Relaxed structures: Zr3TiN

In Zr3TiN, every N atom was replaced by C or O. Each began in the structure of Zr3TiN, and the atoms and the lattice relaxed within its symmetry.

Zr3TiN (Pm-3m), relaxed in LDA (GPAW):
{"group": "Pm-3m", "cell": {"a": 4.406}, "sites": [["N", "1b", 0.5, 0.5, 0.5], ["Ti", "1a", 0, 0, 0], ["Zr", "3c", 0, 0.5, 0.5]]}

Zr3TiN (Pm-3m), relaxed in r2SCAN+D3(BJ) (our DFT code):
{"group": "Pm-3m", "cell": {"a": 4.476}, "sites": [["N", "1b", 0.5, 0.5, 0.5], ["Ti", "1a", 0, 0, 0], ["Zr", "3c", 0, 0.5, 0.5]]}

Zr3TiN (Pm-3m), relaxed in TM (VASP):
{"group": "Pm-3m", "cell": {"a": 4.484}, "sites": [["N", "1b", 0.5, 0.5, 0.5], ["Ti", "1a", 0, 0, 0], ["Zr", "3c", 0, 0.5, 0.5]]}

Zr3TiN (Pm-3m), relaxed in HSE06 (our DFT code):
{"group": "Pm-3m", "cell": {"a": 4.484}, "sites": [["N", "1b", 0.5, 0.5, 0.5], ["Ti", "1a", 0, 0, 0], ["Zr", "3c", 0, 0.5, 0.5]]}

Zr3TiN (Pm-3m), relaxed in HSEsol+SOC (our DFT code):
{"group": "Pm-3m", "cell": {"a": 4.452}, "sites": [["N", "1b", 0.5, 0.5, 0.5], ["Ti", "1a", 0, 0, 0], ["Zr", "3c", 0, 0.5, 0.5]]}

Zr3TiN (Pm-3m), relaxed in WC (SIESTA):
{"group": "Pm-3m", "cell": {"a": 4.461}, "sites": [["N", "1b", 0.5, 0.5, 0.5], ["Ti", "1a", 0, 0, 0], ["Zr", "3c", 0, 0.5, 0.5]]}

Zr3TiC (Pm-3m), relaxed in PBEsol (our DFT code):
{"group": "Pm-3m", "cell": {"a": 4.517}, "sites": [["C", "1b", 0.5, 0.5, 0.5], ["Ti", "1a", 0, 0, 0], ["Zr", "3c", 0, 0.5, 0.5]]}

Zr3TiC (Pm-3m), relaxed in LDA (GPAW):
{"group": "Pm-3m", "cell": {"a": 4.476}, "sites": [["C", "1b", 0.5, 0.5, 0.5], ["Ti", "1a", 0, 0, 0], ["Zr", "3c", 0, 0.5, 0.5]]}

Zr3TiC (Pm-3m), relaxed in r2SCAN+D3(BJ) (our DFT code):
{"group": "Pm-3m", "cell": {"a": 4.544}, "sites": [["C", "1b", 0.5, 0.5, 0.5], ["Ti", "1a", 0, 0, 0], ["Zr", "3c", 0, 0.5, 0.5]]}

Zr3TiC (Pm-3m), relaxed in TM (VASP):
{"group": "Pm-3m", "cell": {"a": 4.545}, "sites": [["C", "1b", 0.5, 0.5, 0.5], ["Ti", "1a", 0, 0, 0], ["Zr", "3c", 0, 0.5, 0.5]]}

Zr3TiC (Pm-3m), relaxed in HSE06 (our DFT code):
{"group": "Pm-3m", "cell": {"a": 4.55}, "sites": [["C", "1b", 0.5, 0.5, 0.5], ["Ti", "1a", 0, 0, 0], ["Zr", "3c", 0, 0.5, 0.5]]}

Zr3TiC (Pm-3m), relaxed in HSEsol+SOC (our DFT code):
{"group": "Pm-3m", "cell": {"a": 4.52}, "sites": [["C", "1b", 0.5, 0.5, 0.5], ["Ti", "1a", 0, 0, 0], ["Zr", "3c", 0, 0.5, 0.5]]}

Zr3TiC (Pm-3m), relaxed in WC (SIESTA):
{"group": "Pm-3m", "cell": {"a": 4.529}, "sites": [["C", "1b", 0.5, 0.5, 0.5], ["Ti", "1a", 0, 0, 0], ["Zr", "3c", 0, 0.5, 0.5]]}

Zr3TiO (Pm-3m), relaxed in LDA (GPAW):
{"group": "Pm-3m", "cell": {"a": 4.381}, "sites": [["O", "1b", 0.5, 0.5, 0.5], ["Ti", "1a", 0, 0, 0], ["Zr", "3c", 0, 0.5, 0.5]]}

Zr3TiO (Pm-3m), relaxed in r2SCAN+D3(BJ) (our DFT code):
{"group": "Pm-3m", "cell": {"a": 4.455}, "sites": [["O", "1b", 0.5, 0.5, 0.5], ["Ti", "1a", 0, 0, 0], ["Zr", "3c", 0, 0.5, 0.5]]}

Zr3TiO (Pm-3m), relaxed in HSE06 (our DFT code):
{"group": "Pm-3m", "cell": {"a": 4.465}, "sites": [["O", "1b", 0.5, 0.5, 0.5], ["Ti", "1a", 0, 0, 0], ["Zr", "3c", 0, 0.5, 0.5]]}

Zr3TiO (Pm-3m), relaxed in HSEsol+SOC (our DFT code):
{"group": "Pm-3m", "cell": {"a": 4.431}, "sites": [["O", "1b", 0.5, 0.5, 0.5], ["Ti", "1a", 0, 0, 0], ["Zr", "3c", 0, 0.5, 0.5]]}

Zr3TiO (Pm-3m), relaxed in WC (SIESTA):
{"group": "Pm-3m", "cell": {"a": 4.439}, "sites": [["O", "1b", 0.5, 0.5, 0.5], ["Ti", "1a", 0, 0, 0], ["Zr", "3c", 0, 0.5, 0.5]]}
